Relaxed structures: LiNbO3

In LiNbO3, every Nb atom was replaced by Ta or Bi. Each began in the structure of LiNbO3, and the atoms and the lattice relaxed within its symmetry.

LiTaO3 (P21/c), relaxed in PBEsol:
{"group": "P2_1/c", "cell": {"a": 6.213, "b": 8.218, "c": 9.422, "beta": 90.13}, "sites": [["Li", "4e", 0.2284, 0.6178, 0.2287], ["Li", "4e", 0.486, 0.6833, 0.9824], ["O", "4e", 0.0637, 0.009, 0.8694], ["O", "4e", 0.0713, 0.1356, 0.3738], ["O", "4e", 0.1747, 0.6874, 0.8646], ["O", "4e", 0.2698, 0.1845, 0.1026], ["O", "4e", 0.2956, 0.6606, 0.5975], ["O", "4e", 0.4898, 0.5311, 0.1605], ["Ta", "4e", 0.0049, 0.6953, 0.5006], ["Ta", "4e", 0.2579, 0.0042, 0.2436]]}

LiBiO3 (P21/c), relaxed in PBEsol:
{"group": "P2_1/c", "cell": {"a": 6.432, "b": 8.538, "c": 9.92, "beta": 90.08}, "sites": [["Bi", "4e", 0.0221, 0.6985, 0.5019], ["Bi", "4e", 0.2403, 0.0124, 0.7529], ["Li", "4e", 0.2571, 0.621, 0.7723], ["Li", "4e", 0.499, 0.1659, 0.4679], ["O", "4e", 0.0119, 0.1141, 0.6272], ["O", "4e", 0.0691, 0.0115, 0.1353], ["O", "4e", 0.2227, 0.7019, 0.1403], ["O", "4e", 0.2566, 0.2089, 0.8914], ["O", "4e", 0.3093, 0.6507, 0.4064], ["O", "4e", 0.4969, 0.0489, 0.6447]]}

LiBiO3 (P21/c), held on the lattice of LiNbO3, relaxed in PBEsol:
{"group": "P2_1/c", "cell": {"a": 6.199, "b": 8.188, "c": 9.42, "beta": 90.1}, "sites": [["Bi", "4e", 0.0389, 0.7081, 0.4937], ["Bi", "4e", 0.2598, 0.0156, 0.2417], ["Li", "4e", 0.2413, 0.5735, 0.2288], ["Li", "4e", 0.4935, 0.1763, 0.5327], ["O", "4e", 0.0132, 0.0942, 0.3814], ["O", "4e", 0.0607, 0.0251, 0.8628], ["O", "4e", 0.2413, 0.7174, 0.8361], ["O", "4e", 0.2451, 0.2322, 0.1206], ["O", "4e", 0.3429, 0.6286, 0.568], ["O", "4e", 0.4888, 0.5483, 0.1347]]}
